Relaxed structures: ReSTe

One point defect at a time was put into ReSTe: S vacancy; Re interstitial. The perfect cell has 24 atoms. Its lattice was held, and the atoms relaxed.

A neutral Re interstitial in ReSTe (I-4m2), 24-atom cell, relaxed in PBEsol (VASP):
25
Lattice="0 5.0156 -5.0156 0 5.0156 5.0156 10.0312 0 0" pbc="T T T"
Re 8.963 4.172 -4.136
S 1.183 3.734 -3.681
Te 6.257 3.83 -3.749
S 1.423 1.359 -1.289
Te 5.603 1.476 -1.263
S 3.679 3.843 -1.316
Te 8.703 3.881 -1.34
Te 1.291 6.337 -1.253
S 6.32 6.453 -1.226
S 8.878 8.03 -1.214
Re 9.154 1.202 -0.98
Re 4.027 6.096 -0.965
Re 5.968 4.16 -0.914
Re 0.991 1.035 1
Re 3.954 4.139 0.99
Re 5.905 6.099 1.053
Te 3.721 1.376 1.332
S 8.718 1.447 1.275
Te 1.219 3.813 1.298
Te 8.689 6.269 1.34
S 3.608 6.435 1.282
S 6.249 3.762 1.39
Re 7.475 4.729 3.29
Te 3.719 3.818 3.75
Re 0.964 4.09 4.054
